Relaxed structures from a DFT study of P on Ga's site in Ga2O3 (R-3c); neutral

They can include metastable forms, forms that only their symmetry keeps from distorting, and reference structures, such as a clean host or a free molecule. Many lattices were held, and may come from another functional.

A supercell with the defect (31 Ga, 48 O and 1 P atoms), relaxed in r2SCAN:
80
Lattice="-4.9964 -8.6539 0 -9.9927 0 0 -4.9964 -2.8846 -8.9768" pbc="T T T"
Ga -14.988 -8.652 -8.652
Ga -10.021 -8.64 -8.742
Ga -7.49 -4.357 -8.742
Ga -12.464 -4.306 -8.743
O -9.142 -10.246 -7.989
O -14.295 -4.263 -7.991
O -6.54 -2.789 -7.989
O -9.25 -7.1 -7.861
O -11.518 -5.744 -7.863
O -9.208 -4.456 -7.861
O -13.949 -10.105 -7.845
O -16.763 -8.823 -7.844
O -11.732 -8.79 -7.847
O -14.251 -7.025 -7.844
O -6.502 -5.763 -7.846
O -11.742 -2.746 -7.846
P -4.996 -2.884 -7.309
Ga -12.496 -7.182 -7.028
Ga -7.515 -7.229 -7.028
Ga -9.966 -2.892 -7.027
Ga -17.455 -10.14 -6.373
Ga -12.468 -10.046 -6.375
Ga -15.043 -5.775 -6.373
Ga -9.992 -5.768 -6.436
O -15.691 -10.233 -5.619
O -8.285 -8.558 -5.647
O -13.27 -8.475 -5.618
O -16.004 -7.255 -5.617
O -10.993 -7.183 -5.609
O -13.259 -5.856 -5.646
O -8.265 -5.93 -5.609
O -10.718 -4.196 -5.609
O -8.433 -2.896 -5.645
O -10.883 -10.113 -5.41
O -5.785 -4.371 -5.407
O -13.304 -2.824 -5.402
Ga -14.988 -8.654 -4.78
Ga -10.003 -8.618 -4.748
Ga -7.52 -4.353 -4.747
Ga -12.454 -4.336 -4.746
Ga -4.995 -2.884 -4.358
Ga -12.501 -7.201 -4.195
Ga -7.496 -7.224 -4.194
Ga -9.979 -2.879 -4.194
O -6.514 -8.676 -3.389
O -14.247 -7.324 -3.388
O -9.227 -7.331 -3.362
O -11.73 -5.646 -3.361
O -9.019 -4.324 -3.363
O -9.214 -1.301 -3.388
O -11.518 -8.581 -3.3
O -6.793 -5.682 -3.297
O -4 -4.316 -3.335
O -11.662 -3.038 -3.295
O -6.733 -3.027 -3.336
O -4.253 -1.305 -3.335
Ga -5.017 -5.746 -2.589
Ga -2.506 -1.471 -2.588
Ga -7.463 -1.433 -2.589
Ga -9.992 -5.768 -2.526
Ga -14.988 -8.653 -1.968
Ga -9.972 -8.669 -1.951
Ga -7.489 -4.302 -1.951
Ga -12.513 -4.335 -1.95
O -13.228 -8.774 -1.166
O -5.772 -7.073 -1.165
O -10.974 -1.461 -1.163
O -8.236 -8.778 -1.11
O -10.707 -7.089 -1.097
O -13.474 -5.784 -1.107
O -8.492 -5.729 -1.096
O -10.774 -4.492 -1.097
O -5.757 -4.454 -1.112
O -3.257 -2.762 -1.111
O -8.264 -2.746 -1.109
O -5.972 -1.439 -1.111
Ga -12.455 -7.217 -0.339
Ga -7.506 -7.179 -0.34
Ga -10.014 -2.91 -0.339
Ga -4.996 -2.884 -0.299

A supercell with the defect (63 Ga, 96 O and 1 P atoms), relaxed in r2SCAN:
160
Lattice="9.9927 -5.7693 -4.4884 0 11.5386 -4.4884 9.9927 5.7693 4.4884" pbc="T T T"
P 9.994 5.769 -7.327
Ga 9.943 2.883 -6.363
Ga 12.517 7.169 -6.364
Ga 7.518 7.255 -6.363
O 11.718 0.144 -5.615
O 8.988 1.41 -5.604
O 11.723 2.784 -5.642
O 6.542 5.763 -5.641
O 4.258 7.089 -5.615
O 14.271 7.078 -5.603
O 6.72 8.819 -5.604
O 11.712 8.76 -5.642
O 14.003 10.076 -5.615
O 9.202 4.296 -5.412
O 11.664 5.821 -5.412
O 9.111 7.191 -5.41
Ga 9.984 -0.006 -4.774
Ga 14.999 8.649 -4.774
Ga 4.996 8.665 -4.774
Ga 7.468 4.308 -4.735
Ga 12.52 4.314 -4.735
Ga 9.99 8.686 -4.734
Ga 9.955 -2.865 -4.258
Ga 9.993 5.769 -4.343
Ga 2.535 10.119 -4.258
Ga 17.49 10.054 -4.258
Ga 7.481 1.427 -4.18
Ga 12.485 1.428 -4.195
Ga 4.988 5.782 -4.195
Ga 15.009 5.764 -4.179
Ga 7.489 10.117 -4.18
Ga 12.507 10.098 -4.195
O 10.834 -4.477 -3.523
O 0.7 10.166 -3.523
O 18.446 11.62 -3.522
O 13.193 -3.062 -3.367
O 8.26 -3.044 -3.359
O 5.767 -1.321 -3.365
O 10.738 -1.338 -3.377
O 8.477 -0.015 -3.365
O 13.461 -0.019 -3.367
O 5.742 1.309 -3.361
O 10.744 1.309 -3.372
O 15.741 1.302 -3.361
O 3.251 3.026 -3.361
O 13.253 2.989 -3.37
O 5.955 4.336 -3.37
O 15.981 4.318 -3.361
O 3.246 5.661 -3.367
O 18.247 5.654 -3.365
O 5.755 7.35 -3.371
O 15.76 7.348 -3.365
O 0.745 7.414 -3.367
O 13.481 8.65 -3.371
O 3.465 8.678 -3.377
O 18.492 8.674 -3.359
O 5.742 9.974 -3.365
O 10.771 9.983 -3.37
O 15.776 9.968 -3.377
O 3.228 11.677 -3.359
O 8.256 11.681 -3.361
O 13.273 11.667 -3.367
O 5.966 12.975 -3.365
O 10.988 12.98 -3.361
O 16.041 12.956 -3.367
O 8.203 2.962 -3.286
O 10.994 4.333 -3.333
O 8.249 5.621 -3.333
O 13.319 5.623 -3.286
O 10.737 7.354 -3.333
O 8.457 8.724 -3.285
Ga 9.984 2.903 -2.561
Ga 7.516 7.211 -2.561
Ga 12.48 7.194 -2.561
Ga 12.471 -1.467 -2.54
Ga 7.504 -1.446 -2.529
Ga 4.993 2.89 -2.537
Ga 14.987 2.879 -2.537
Ga 2.487 7.241 -2.54
Ga 17.487 7.221 -2.529
Ga 4.99 11.533 -2.529
Ga 9.999 11.539 -2.537
Ga 15.021 11.533 -2.54
Ga 5.011 0.003 -1.968
Ga 14.982 -0.016 -1.954
Ga 2.488 4.341 -1.954
Ga 17.478 4.338 -1.967
Ga 7.49 12.968 -1.968
Ga 12.508 12.983 -1.954
Ga 9.99 0.007 -1.941
Ga 7.499 4.335 -1.936
Ga 12.482 4.327 -1.937
Ga 9.997 8.646 -1.936
Ga 14.985 8.648 -1.941
Ga 5.004 8.654 -1.94
O 4.023 -1.433 -1.133
O 9.006 -1.423 -1.111
O 6.737 -0.114 -1.12
O 11.738 -0.141 -1.127
O 16.733 -0.142 -1.127
O 4.243 1.57 -1.128
O 9.244 1.57 -1.114
O 14.246 1.555 -1.111
O 1.504 2.887 -1.127
O 6.49 2.9 -1.108
O 11.519 2.87 -1.115
O 16.504 2.89 -1.128
O 4.216 4.193 -1.11
O 9.238 4.188 -1.111
O 14.23 4.17 -1.108
O 19.215 4.2 -1.133
O 6.719 5.897 -1.115
O 11.739 5.906 -1.111
O 16.716 5.891 -1.12
O 4.002 7.213 -1.127
O 9.001 7.214 -1.111
O 14.004 7.22 -1.113
O 6.73 8.518 -1.113
O 11.74 8.541 -1.115
O 16.715 8.51 -1.111
O 4.258 10.22 -1.111
O 9.26 10.238 -1.108
O 14.239 10.235 -1.127
O 6.525 11.531 -1.12
O 11.517 11.56 -1.11
O 9.231 12.848 -1.128
O 6.741 14.541 -1.133
O 11.742 14.562 -1.127
Ga 2.512 1.445 -0.341
Ga 12.5 1.434 -0.298
Ga 7.494 1.457 -0.31
Ga 17.479 1.452 -0.341
Ga 4.986 5.766 -0.298
Ga 9.993 5.769 -0.326
Ga 14.977 5.761 -0.31
Ga 7.508 10.09 -0.309
Ga 12.494 10.108 -0.298
Ga 9.989 14.41 -0.341
Ga 4.977 2.873 0.301
Ga 10 2.876 0.279
Ga 15.01 2.874 0.301
Ga 7.484 7.21 0.279
Ga 12.496 7.222 0.279
Ga 9.993 11.562 0.301
O 8.249 2.746 1.105
O 13.27 2.747 1.129
O 5.737 4.443 1.129
O 10.756 4.453 1.103
O 8.472 5.767 1.103
O 13.484 5.77 1.105
O 10.752 7.088 1.103
O 8.247 8.792 1.105
O 10.972 10.119 1.129
Ga 7.496 4.32 1.908
Ga 12.497 4.332 1.908
Ga 9.986 8.656 1.908
Ga 9.993 5.769 2.494
O 9.012 4.301 3.303
O 11.755 5.654 3.303
O 9.212 7.353 3.303

A supercell with the defect (31 Ga, 48 O and 1 P atoms), relaxed in HSE06:
80
Lattice="-4.9859 -8.6358 0 -9.9717 0 0 -4.9859 -2.8786 -8.9693" pbc="T T T"
Ga -10.003 -8.624 -8.735
Ga -7.473 -4.351 -8.736
Ga -12.437 -4.296 -8.737
Ga -14.957 -8.635 -8.646
O -9.131 -10.232 -7.991
O -14.266 -4.245 -7.993
O -6.517 -2.789 -7.991
O -9.23 -7.09 -7.857
O -11.498 -5.732 -7.859
O -9.186 -4.445 -7.857
O -13.922 -10.083 -7.842
O -16.726 -8.805 -7.842
O -11.709 -8.771 -7.842
O -14.221 -7.013 -7.841
O -6.489 -5.753 -7.841
O -11.716 -2.741 -7.841
P -4.986 -2.879 -7.311
Ga -12.471 -7.166 -7.029
Ga -7.501 -7.218 -7.028
Ga -9.942 -2.887 -7.028
Ga -17.416 -10.123 -6.363
Ga -12.441 -10.022 -6.364
Ga -15.016 -5.765 -6.363
Ga -9.971 -5.757 -6.429
O -15.658 -10.211 -5.615
O -13.244 -8.459 -5.614
O -8.269 -8.546 -5.647
O -15.97 -7.242 -5.613
O -10.969 -7.168 -5.608
O -8.25 -5.918 -5.608
O -13.236 -5.842 -5.646
O -10.696 -4.19 -5.608
O -8.411 -2.888 -5.645
O -10.862 -10.087 -5.404
O -5.777 -4.367 -5.4
O -13.271 -2.82 -5.397
Ga -14.957 -8.637 -4.78
Ga -9.981 -8.6 -4.751
Ga -7.506 -4.344 -4.75
Ga -12.427 -4.329 -4.75
Ga -4.985 -2.879 -4.366
Ga -12.474 -7.188 -4.189
Ga -7.48 -7.209 -4.188
Ga -9.959 -2.874 -4.188
O -6.504 -8.658 -3.388
O -14.216 -7.308 -3.387
O -9.207 -7.315 -3.365
O -11.704 -5.637 -3.364
O -9.002 -4.317 -3.366
O -9.194 -1.301 -3.387
O -11.497 -8.564 -3.299
O -6.777 -5.674 -3.297
O -3.994 -4.311 -3.332
O -11.637 -3.03 -3.295
O -6.721 -3.019 -3.333
O -4.241 -1.303 -3.332
Ga -5.008 -5.735 -2.596
Ga -2.5 -1.47 -2.596
Ga -7.448 -1.43 -2.597
Ga -9.971 -5.757 -2.532
Ga -14.957 -8.636 -1.961
Ga -9.95 -8.654 -1.949
Ga -12.49 -4.327 -1.948
Ga -7.473 -4.291 -1.949
O -13.2 -8.754 -1.169
O -5.763 -7.06 -1.168
O -10.949 -1.461 -1.167
O -8.22 -8.757 -1.109
O -10.686 -7.077 -1.101
O -13.443 -5.774 -1.106
O -8.473 -5.718 -1.1
O -10.753 -4.481 -1.101
O -5.747 -4.444 -1.112
O -3.251 -2.759 -1.11
O -8.249 -2.743 -1.108
O -5.957 -1.437 -1.111
Ga -12.428 -7.202 -0.347
Ga -7.492 -7.164 -0.348
Ga -9.994 -2.907 -0.347
Ga -4.985 -2.879 -0.305

A supercell with the defect (31 Ga, 48 O and 1 P atoms), relaxed in PBEsol:
80
Lattice="-5.0039 -8.667 0 -10.0078 0 0 -5.0039 -2.889 -8.9679" pbc="T T T"
Ga -10.035 -8.657 -8.723
Ga -7.5 -4.362 -8.724
Ga -12.487 -4.313 -8.725
Ga -15.011 -8.666 -8.64
O -9.143 -10.253 -7.965
O -14.315 -4.288 -7.967
O -6.566 -2.786 -7.963
O -9.266 -7.109 -7.856
O -11.533 -5.754 -7.858
O -9.223 -4.465 -7.856
O -13.972 -10.12 -7.841
O -16.786 -8.836 -7.84
O -11.754 -8.804 -7.844
O -14.273 -7.038 -7.84
O -6.511 -5.776 -7.843
O -11.759 -2.748 -7.843
P -5.005 -2.889 -7.259
Ga -12.515 -7.195 -7.033
Ga -7.526 -7.24 -7.032
Ga -9.983 -2.897 -7.032
Ga -17.486 -10.154 -6.37
Ga -12.489 -10.067 -6.372
Ga -15.062 -5.783 -6.37
Ga -10.007 -5.778 -6.425
O -15.72 -10.252 -5.616
O -8.295 -8.569 -5.643
O -13.287 -8.493 -5.615
O -16.027 -7.261 -5.613
O -11.011 -7.197 -5.607
O -13.279 -5.871 -5.642
O -8.276 -5.941 -5.608
O -10.736 -4.202 -5.608
O -8.45 -2.899 -5.64
O -10.877 -10.142 -5.437
O -5.794 -4.354 -5.432
O -13.344 -2.839 -5.423
Ga -15.012 -8.668 -4.787
Ga -10.019 -8.634 -4.758
Ga -7.53 -4.36 -4.758
Ga -12.474 -4.342 -4.756
Ga -5.002 -2.89 -4.326
Ga -12.52 -7.213 -4.186
Ga -7.507 -7.236 -4.185
Ga -9.994 -2.884 -4.186
O -6.522 -8.687 -3.386
O -14.268 -7.34 -3.385
O -9.242 -7.346 -3.363
O -11.75 -5.652 -3.362
O -9.03 -4.332 -3.365
O -9.233 -1.302 -3.384
O -11.533 -8.603 -3.308
O -6.799 -5.685 -3.304
O -4.008 -4.324 -3.339
O -11.686 -3.042 -3.3
O -6.743 -3.031 -3.34
O -4.259 -1.309 -3.338
Ga -5.023 -5.758 -2.594
Ga -2.508 -1.471 -2.594
Ga -7.479 -1.437 -2.595
Ga -10.007 -5.778 -2.536
Ga -15.011 -8.667 -1.957
Ga -9.989 -8.683 -1.944
Ga -12.531 -4.341 -1.943
Ga -7.5 -4.311 -1.944
O -13.249 -8.792 -1.163
O -5.779 -7.085 -1.162
O -10.993 -1.461 -1.159
O -8.248 -8.795 -1.115
O -10.726 -7.099 -1.103
O -13.497 -5.793 -1.111
O -8.507 -5.741 -1.101
O -10.787 -4.5 -1.102
O -5.763 -4.464 -1.116
O -3.261 -2.765 -1.114
O -8.275 -2.75 -1.114
O -5.984 -1.443 -1.114
Ga -12.475 -7.227 -0.348
Ga -7.518 -7.193 -0.349
Ga -10.027 -2.915 -0.348
Ga -5.004 -2.889 -0.309
